Relaxed structures: Ba4Zr3PbO12

In Ba4Zr3PbO12, every Pb atom was replaced by Sn, Hf or Ta. Each began in the structure of Ba4Zr3PbO12, and the atoms and the lattice relaxed within its symmetry.

Ba4HfZr3O12 (Im-3m), relaxed in LDA (VASP):
{"group": "Im-3m", "cell": {"a": 8.303}, "sites": [["Ba", "8c", 0.25, 0.25, 0.25], ["Hf", "2a", 0, 0, 0], ["O", "12d", 0, 0.25, 0.5], ["O", "12e", 0, 0, 0.2486], ["Zr", "6b", 0, 0, 0.5]]}
